Relaxed structures: LaIrRhSnP

One point defect at a time was put into LaIrRhSnP: Sn-on-Rh antisite; La vacancy. The perfect cell has 30 atoms. Its lattice was held, and the atoms relaxed.

LaIrRhSnP (P4/nmm), relaxed in PBEsol:
{"group": "P4/nmm", "origin": 2, "cell": {"a": 4.104, "c": 10.939}, "sites": [["Ir", "2a", 0.25, 0.75, 0], ["La", "2c", 0.25, 0.25, 0.7659], ["P", "2c", 0.25, 0.25, 0.1222], ["Rh", "2c", 0.25, 0.25, 0.3299], ["Sn", "2b", 0.25, 0.75, 0.5]]}

LaIrRhSnP (P4/nmm), relaxed in r2SCAN+SOC:
{"group": "P4/nmm", "origin": 2, "cell": {"a": 4.139, "c": 11.004}, "sites": [["Ir", "2a", 0.25, 0.75, 0], ["La", "2c", 0.25, 0.25, 0.7659], ["P", "2c", 0.25, 0.25, 0.1219], ["Rh", "2c", 0.25, 0.25, 0.3298], ["Sn", "2b", 0.25, 0.75, 0.5]]}

A neutral Sn-on-Rh antisite in LaIrRhSnP (P4/nmm), 30-atom cell, relaxed in r2SCAN:
{"group": "Cmm2", "cell": {"a": 5.849, "b": 17.547, "c": 11.021}, "sites": [["Ir", "4c", 0.25, 0.25, 0.9972], ["Ir", "8f", 0.2466, 0.4154, 0.0032], ["La", "2a", 0, 0, 0.2319], ["La", "2b", 0, 0.5, 0.7762], ["La", "4e", 0, 0.1713, 0.7697], ["La", "4e", 0, 0.3308, 0.2284], ["P", "2a", 0, 0, 0.9051], ["P", "2b", 0, 0.5, 0.1277], ["P", "4e", 0, 0.1684, 0.1257], ["P", "4e", 0, 0.3325, 0.8749], ["Rh", "2b", 0, 0.5, 0.334], ["Rh", "4e", 0, 0.1696, 0.3331], ["Rh", "4e", 0, 0.3379, 0.6654], ["Sn", "2a", 0, 0, 0.6666], ["Sn", "4c", 0.25, 0.25, 0.5044], ["Sn", "8f", 0.2455, 0.4137, 0.4871]]}

A neutral Sn-on-Rh antisite in LaIrRhSnP (P4/nmm), 30-atom cell, relaxed in PBEsol:
{"group": "Cmm2", "cell": {"a": 5.804, "b": 17.413, "c": 10.939}, "sites": [["Ir", "4c", 0.25, 0.25, 0.9976], ["Ir", "8f", 0.2467, 0.4152, 0.003], ["La", "2a", 0, 0, 0.2315], ["La", "2b", 0, 0.5, 0.7769], ["La", "4e", 0, 0.1712, 0.77], ["La", "4e", 0, 0.331, 0.2283], ["P", "2a", 0, 0, 0.9032], ["P", "2b", 0, 0.5, 0.1272], ["P", "4e", 0, 0.1685, 0.126], ["P", "4e", 0, 0.3325, 0.8741], ["Rh", "2b", 0, 0.5, 0.3333], ["Rh", "4e", 0, 0.1699, 0.3334], ["Rh", "4e", 0, 0.3381, 0.6649], ["Sn", "2a", 0, 0, 0.6683], ["Sn", "4c", 0.25, 0.25, 0.5048], ["Sn", "8f", 0.246, 0.414, 0.4873]]}

A neutral La vacancy in LaIrRhSnP (P4/nmm), 30-atom cell, relaxed in r2SCAN:
{"group": "Cmm2", "cell": {"a": 5.849, "b": 17.547, "c": 11.021}, "sites": [["Ir", "4c", 0.25, 0.25, 0.0004], ["Ir", "8f", 0.2491, 0.0827, 0.0017], ["La", "2b", 0, 0.5, 0.7642], ["La", "4e", 0, 0.1676, 0.7649], ["La", "4e", 0, 0.3337, 0.2343], ["P", "2a", 0, 0, 0.8781], ["P", "2b", 0, 0.5, 0.121], ["P", "4e", 0, 0.1659, 0.122], ["P", "4e", 0, 0.3351, 0.8826], ["Rh", "2a", 0, 0, 0.6684], ["Rh", "2b", 0, 0.5, 0.332], ["Rh", "4e", 0, 0.1648, 0.3306], ["Rh", "4e", 0, 0.3333, 0.6728], ["Sn", "4c", 0.25, 0.25, 0.4984], ["Sn", "8f", 0.2492, 0.0828, 0.4956]]}

A neutral La vacancy in LaIrRhSnP (P4/nmm), 30-atom cell, relaxed in PBEsol:
{"group": "Cmm2", "cell": {"a": 5.804, "b": 17.413, "c": 10.939}, "sites": [["Ir", "4c", 0.25, 0.25, 0.0004], ["Ir", "8f", 0.249, 0.0827, 0.0015], ["La", "2b", 0, 0.5, 0.7646], ["La", "4e", 0, 0.1676, 0.765], ["La", "4e", 0, 0.3334, 0.2344], ["P", "2a", 0, 0, 0.8776], ["P", "2b", 0, 0.5, 0.1219], ["P", "4e", 0, 0.166, 0.1226], ["P", "4e", 0, 0.335, 0.8817], ["Rh", "2a", 0, 0, 0.668], ["Rh", "2b", 0, 0.5, 0.3319], ["Rh", "4e", 0, 0.1645, 0.3309], ["Rh", "4e", 0, 0.3333, 0.672], ["Sn", "4c", 0.25, 0.25, 0.4983], ["Sn", "8f", 0.2496, 0.0829, 0.4962]]}

A neutral La vacancy in LaIrRhSnP (P4/nmm), 30-atom cell, relaxed in r2SCAN+SOC:
{"group": "Cmm2", "cell": {"a": 5.853, "b": 17.56, "c": 11.004}, "sites": [["Ir", "4c", 0.25, 0.25, 0.0003], ["Ir", "8f", 0.249, 0.0826, 0.0018], ["La", "2b", 0, 0.5, 0.7644], ["La", "4e", 0, 0.1675, 0.7652], ["La", "4e", 0, 0.3336, 0.2339], ["P", "2a", 0, 0, 0.8779], ["P", "2b", 0, 0.5, 0.1217], ["P", "4e", 0, 0.1659, 0.122], ["P", "4e", 0, 0.3352, 0.8823], ["Rh", "2a", 0, 0, 0.6678], ["Rh", "2b", 0, 0.5, 0.333], ["Rh", "4e", 0, 0.1645, 0.3309], ["Rh", "4e", 0, 0.3332, 0.6722], ["Sn", "4c", 0.25, 0.25, 0.4982], ["Sn", "8f", 0.2493, 0.0829, 0.496]]}
